Crystal record: Mg4NbPN6 (Cm)

This crystal was built from Mg2PN3 (Cmc21) by replacing 50% of the P by As in an ordered pattern, then replacing As by Nb.

How was it computed?
The geometry is from r2SCAN (our DFT code, 500 eV cutoff) under symmetry constraints. Single-point runs followed with the hybrid HSE06 (our DFT code). Values from PBEsol (our DFT code) follow a separate relaxation.

Computing times, on virtual CPUs of a shared AMD EPYC server
Method | k-points | One run
r2SCAN (our DFT code) | 5×5×5 | 51 s on 1 CPU
PBEsol (our DFT code) | 5×5×5 | 36 s on 1 CPU
LAK (VASP) | 5×5×5 | not given
RS-DDH (our DFT code) | 3×3×3 | 58 s on 1 CPU
HSE06 (our DFT code) | 3×3×3 | 61 s on 1 CPU
RPA@r2SCAN (VASP) | n/a | not given
One run is the wall time to compute the 12-atom cell from scratch, at fixed geometry with those k-points, plus any analysis of its bands, orbitals and charges, which differs between methods. One run of RS-DDH (our DFT code) leaves out the run for its permittivity. Semilocal runs correct the energies, forces and stresses of HSE06 (our DFT code) for a coarse k-mesh, and a single run's time leaves them out. The RPA's time for a cell covers about twenty starts of its program, on the primitive cell and several k-meshes, which count as one run.

The formation energy's elemental references include orthorhombic P. The HSE06 k-mesh is coarse, which can put its gap about 0.05 eV off.

What does the calculation predict?
Property | r2SCAN | HSE06 | PBEsol
Band gap (eV) | 2.75 | 3.56 | 2.29
Formation energy (eV/atom) | −1.130 | n/a | −1.015
Volume per atom (Å³) | 12.05 | n/a | 12.05
Mean static permittivity | 9.6 | n/a | 10.1
Bulk modulus (GPa) | n/a | n/a | 138
Harmonic-mean hole mass (m_e) | 1.65 | 1.64 | 1.61

In r2SCAN the gap is nearly direct; the valence edge is mainly N p; the conduction edge is mainly Nb d.

What is known of its stability?
At 0 K, r2SCAN finds no imaginary vibration at the zone centre. The RPA's numerical error is about 5 meV per atom in a crystal with a clear gap and 15 in one without, or at times three times that, so it doesn't resolve smaller differences. In RPA@r2SCAN (VASP), at the r2SCAN geometry, this crystal's formation energy from the elements is −1.022 eV/atom.

Where are the atoms?
data_Mg4NbPN6
_symmetry_space_group_name_H-M 'Cm'
_symmetry_Int_Tables_number 8
_cell_length_a 5.758
_cell_length_b 9.843
_cell_length_c 5.102
_cell_angle_alpha 90
_cell_angle_beta 90.61
_cell_angle_gamma 90
loop_
_atom_site_label
_atom_site_fract_x
_atom_site_fract_y
_atom_site_fract_z
N1 0.6122 0 0.0848
N2 0.3449 0 0.6526
N3 0.3235 0.3436 0.5698
N4 0.1986 0.1395 0.0748
Mg1 0.3429 0.3298 0.9812
Mg2 0.1669 0.1625 0.4818
Nb1 0.6523 0 0.4788
P1 0.3268 0 0.9812